Computed properties of Au3AgBi2In2 (Fmmm)

Au3AgBi2In2 was built from Au3Ag3In2 (Pmmm) by replacing 66.7% of the Ag by Bi in an ordered pattern, then rearranging the Ag and Bi atoms into a pattern of space group Fmmm.

Method
We optimised the atoms and lattice with plane-wave PBEsol in our DFT code, keeping the symmetry. We then ran the hybrid HSE06 (our DFT code) on the result. For comparison we relaxed it with the machine-learned potential PET-MAD-S 1.6.

Computing times, on virtual CPUs of a shared AMD EPYC server
Method | k-points | One run
PBEsol (our DFT code) | 6×6×6 | 71 s on 2 CPUs
r2SCAN (VASP) | 6×6×6 | not given
HSE06 (our DFT code) | 6×6×6 | 71 s on 16 CPUs
PET-MAD-S 1.6 | n/a | under 1 s on 1 CPU
One run is the wall time to compute the 16-atom cell from scratch, at fixed geometry with those k-points, plus any analysis of its bands, orbitals and charges, which differs between methods.

A machine-learned potential finds that this structure, once disturbed, distorts and gains at least 50 meV per atom. HSE06 tends to make a metal's bands too wide and its moments too large, so a GGA is often nearer to measurement. The density of states is a broadened average over interpolated bands, and can be 20% or more from the value at the Fermi level itself.

Properties
Formation energy (eV/atom): PBEsol gives 0.014, PET-MAD-S 1.6 gives 0.044
Volume per atom (Å³): PBEsol gives 21.75, PET-MAD-S 1.6 gives 22.80
Density of states within 0.4 eV of E_F (states/eV per atom): PBEsol gives 0.41, HSE06 gives 0.35

It has no band gap in PBEsol. It has none in HSE06 either.

Stability
At 0 K, PET-MAD-S 1.6 finds it unstable, with imaginary vibration at the zone centre (down to 37i cm⁻¹). In PBEsol another ordering, of space group Cm, lies 38 meV/atom lower.

Structure
data_Au3AgBi2In2
_symmetry_space_group_name_H-M 'Fmmm'
_symmetry_Int_Tables_number 69
_cell_length_a 8.995
_cell_length_b 9.287
_cell_length_c 16.66
_cell_angle_alpha 90
_cell_angle_beta 90
_cell_angle_gamma 90
loop_
_atom_site_label
_atom_site_fract_x
_atom_site_fract_y
_atom_site_fract_z
Bi1 0.25 0 0.25
Ag1 0 0 0.3731
Bi2 0 0 0.102
In1 0.25 0.25 0.1123
Au1 0.28 0 0
Au2 0 0.25 0.25
Au3 0 0.2787 0